Relaxed structures: Ti3Si

In Ti3Si, every Ti atom was replaced by Cr, Fe or Re. Each began in the structure of Ti3Si, and the atoms and the lattice relaxed within its symmetry.

Ti3Si (Fm-3m), spin-polarized, relaxed in r2SCAN (our DFT code):
{"group": "Fm-3m", "cell": {"a": 6.277}, "sites": [["Si", "4b", 0, 0, 0.5], ["Ti", "4a", 0, 0, 0], ["Ti", "8c", 0.25, 0.25, 0.25]]}

Ti3Si (Fm-3m), spin-polarized, relaxed in optB86b-vdW (VASP):
{"group": "Fm-3m", "cell": {"a": 6.249}, "sites": [["Si", "4b", 0, 0, 0.5], ["Ti", "4a", 0, 0, 0], ["Ti", "8c", 0.25, 0.25, 0.25]]}

Ti3Si (Fm-3m), spin-polarized, relaxed in revTPSS (VASP):
{"group": "Fm-3m", "cell": {"a": 6.236}, "sites": [["Si", "4b", 0, 0, 0.5], ["Ti", "4a", 0, 0, 0], ["Ti", "8c", 0.25, 0.25, 0.25]]}

Ti3Si (Fm-3m), spin-polarized, relaxed in HSEsol (our DFT code):
{"group": "Fm-3m", "cell": {"a": 6.216}, "sites": [["Si", "4b", 0, 0, 0.5], ["Ti", "4a", 0, 0, 0], ["Ti", "8c", 0.25, 0.25, 0.25]]}

Cr3Si (Fm-3m), spin-polarized, relaxed in r2SCAN (our DFT code) (doubtful):
{"group": "Fm-3m", "cell": {"a": 5.779}, "sites": [["Cr", "4a", 0, 0, 0], ["Cr", "8c", 0.25, 0.25, 0.25], ["Si", "4b", 0, 0, 0.5]]}

Cr3Si (Fm-3m), spin-polarized, relaxed in optB86b-vdW (VASP):
{"group": "Fm-3m", "cell": {"a": 5.671}, "sites": [["Cr", "4a", 0, 0, 0], ["Cr", "8c", 0.25, 0.25, 0.25], ["Si", "4b", 0, 0, 0.5]]}

Cr3Si (Fm-3m), spin-polarized, relaxed in revTPSS (VASP) (doubtful):
{"group": "Fm-3m", "cell": {"a": 5.683}, "sites": [["Cr", "4a", 0, 0, 0], ["Cr", "8c", 0.25, 0.25, 0.25], ["Si", "4b", 0, 0, 0.5]]}

Cr3Si (Fm-3m), spin-polarized, relaxed in LDA (CP2K):
{"group": "Fm-3m", "cell": {"a": 5.581}, "sites": [["Cr", "4a", 0, 0, 0], ["Cr", "8c", 0.25, 0.25, 0.25], ["Si", "4b", 0, 0, 0.5]]}

Fe3Si (Fm-3m), spin-polarized, relaxed in optB86b-vdW (VASP):
{"group": "Fm-3m", "cell": {"a": 5.569}, "sites": [["Fe", "4a", 0, 0, 0], ["Fe", "8c", 0.25, 0.25, 0.25], ["Si", "4b", 0, 0, 0.5]]}

Fe3Si (Fm-3m), spin-polarized, relaxed in revTPSS (VASP):
{"group": "Fm-3m", "cell": {"a": 5.541}, "sites": [["Fe", "4a", 0, 0, 0], ["Fe", "8c", 0.25, 0.25, 0.25], ["Si", "4b", 0, 0, 0.5]]}

Fe3Si (Fm-3m), spin-polarized, relaxed in HSE06 (our DFT code):
{"group": "Fm-3m", "cell": {"a": 5.745}, "sites": [["Fe", "4a", 0, 0, 0], ["Fe", "8c", 0.25, 0.25, 0.25], ["Si", "4b", 0, 0, 0.5]]}

Fe3Si (Fm-3m), spin-polarized, relaxed in HSEsol (our DFT code):
{"group": "Fm-3m", "cell": {"a": 5.679}, "sites": [["Fe", "4a", 0, 0, 0], ["Fe", "8c", 0.25, 0.25, 0.25], ["Si", "4b", 0, 0, 0.5]]}

Re3Si (Fm-3m), unstable to distortion according to a learned potential, relaxed in r2SCAN (our DFT code):
{"group": "Fm-3m", "cell": {"a": 6.077}, "sites": [["Re", "4a", 0, 0, 0], ["Re", "8c", 0.25, 0.25, 0.25], ["Si", "4b", 0, 0, 0.5]]}

Re3Si (Fm-3m), unstable to distortion according to a learned potential, relaxed in optB86b-vdW (VASP):
{"group": "Fm-3m", "cell": {"a": 6.106}, "sites": [["Re", "4a", 0, 0, 0], ["Re", "8c", 0.25, 0.25, 0.25], ["Si", "4b", 0, 0, 0.5]]}

Re3Si (Fm-3m), unstable to distortion according to a learned potential, relaxed in revTPSS (VASP):
{"group": "Fm-3m", "cell": {"a": 6.061}, "sites": [["Re", "4a", 0, 0, 0], ["Re", "8c", 0.25, 0.25, 0.25], ["Si", "4b", 0, 0, 0.5]]}

Re3Si (Fm-3m), unstable to distortion according to a learned potential, relaxed in HSEsol (our DFT code):
{"group": "Fm-3m", "cell": {"a": 6.027}, "sites": [["Re", "4a", 0, 0, 0], ["Re", "8c", 0.25, 0.25, 0.25], ["Si", "4b", 0, 0, 0.5]]}

Re3Si (Fm-3m), held on the lattice of Ti3Si, relaxed in r2SCAN (our DFT code):
{"group": "Fm-3m", "cell": {"a": 6.277}, "sites": [["Re", "4a", 0, 0, 0], ["Re", "8c", 0.25, 0.25, 0.25], ["Si", "4b", 0, 0, 0.5]]}

Re3Si (Fm-3m), held on the lattice of Ti3Si, relaxed in PBEsol (our DFT code):
{"group": "Fm-3m", "cell": {"a": 6.216}, "sites": [["Re", "4a", 0, 0, 0], ["Re", "8c", 0.25, 0.25, 0.25], ["Si", "4b", 0, 0, 0.5]]}

Re3Si (Fm-3m), held on the lattice of Ti3Si, relaxed in optB86b-vdW (VASP):
{"group": "Fm-3m", "cell": {"a": 6.249}, "sites": [["Re", "4a", 0, 0, 0], ["Re", "8c", 0.25, 0.25, 0.25], ["Si", "4b", 0, 0, 0.5]]}

Re3Si (Fm-3m), held on the lattice of Ti3Si, relaxed in revTPSS (VASP):
{"group": "Fm-3m", "cell": {"a": 6.236}, "sites": [["Re", "4a", 0, 0, 0], ["Re", "8c", 0.25, 0.25, 0.25], ["Si", "4b", 0, 0, 0.5]]}

Re3Si (Fm-3m), held on the lattice of Ti3Si, relaxed in HSE06 (our DFT code):
{"group": "Fm-3m", "cell": {"a": 6.27}, "sites": [["Re", "4a", 0, 0, 0], ["Re", "8c", 0.25, 0.25, 0.25], ["Si", "4b", 0, 0, 0.5]]}

Re3Si (Fm-3m), held on the lattice of Ti3Si, relaxed in HSEsol (our DFT code):
{"group": "Fm-3m", "cell": {"a": 6.216}, "sites": [["Re", "4a", 0, 0, 0], ["Re", "8c", 0.25, 0.25, 0.25], ["Si", "4b", 0, 0, 0.5]]}
